Relaxed structures: Ti8AgPdZn2

In Ti8AgPdZn2, every Ag atom was replaced by Li, Mg, Cu or Au. Each began in the structure of Ti8AgPdZn2, and the atoms and the lattice relaxed within its symmetry.

Ti8AgPdZn2 (I4/mmm), relaxed in r2SCAN+rVV10:
{"group": "I4/mmm", "cell": {"a": 4.22, "c": 21.737}, "sites": [["Ag", "2b", 0, 0, 0.5], ["Pd", "2a", 0, 0, 0], ["Ti", "4e", 0, 0, 0.1704], ["Ti", "4e", 0, 0, 0.33], ["Ti", "8g", 0, 0.5, 0.0859], ["Zn", "4d", 0, 0.5, 0.25]]}

Ti8LiPdZn2 (I4/mmm), relaxed in PBEsol:
{"group": "I4/mmm", "cell": {"a": 4.15, "c": 21.841}, "sites": [["Li", "2b", 0, 0, 0.5], ["Pd", "2a", 0, 0, 0], ["Ti", "4e", 0, 0, 0.1696], ["Ti", "4e", 0, 0, 0.3322], ["Ti", "8g", 0, 0.5, 0.0843], ["Zn", "4d", 0, 0.5, 0.25]]}

Ti8MgPdZn2 (I4/mmm), relaxed in PBEsol:
{"group": "I4/mmm", "cell": {"a": 4.112, "c": 22.895}, "sites": [["Mg", "2b", 0, 0, 0.5], ["Pd", "2a", 0, 0, 0], ["Ti", "4e", 0, 0, 0.1719], ["Ti", "4e", 0, 0, 0.3292], ["Ti", "8g", 0, 0.5, 0.0895], ["Zn", "4d", 0, 0.5, 0.25]]}

Ti8CuPdZn2 (I4/mmm), relaxed in PBEsol:
{"group": "I4/mmm", "cell": {"a": 4.161, "c": 21.447}, "sites": [["Cu", "2b", 0, 0, 0.5], ["Pd", "2a", 0, 0, 0], ["Ti", "4e", 0, 0, 0.1678], ["Ti", "4e", 0, 0, 0.3328], ["Ti", "8g", 0, 0.5, 0.0812], ["Zn", "4d", 0, 0.5, 0.25]]}

Ti8PdAuZn2 (I4/mmm), relaxed in PBEsol:
{"group": "I4/mmm", "cell": {"a": 4.213, "c": 21.46}, "sites": [["Au", "2b", 0, 0, 0.5], ["Pd", "2a", 0, 0, 0], ["Ti", "4e", 0, 0, 0.1695], ["Ti", "4e", 0, 0, 0.3301], ["Ti", "8g", 0, 0.5, 0.0851], ["Zn", "4d", 0, 0.5, 0.25]]}

Ti8PdAuZn2 (I4/mmm), relaxed in r2SCAN+rVV10:
{"group": "I4/mmm", "cell": {"a": 4.239, "c": 21.508}, "sites": [["Au", "2b", 0, 0, 0.5], ["Pd", "2a", 0, 0, 0], ["Ti", "4e", 0, 0, 0.1698], ["Ti", "4e", 0, 0, 0.3298], ["Ti", "8g", 0, 0.5, 0.0851], ["Zn", "4d", 0, 0.5, 0.25]]}
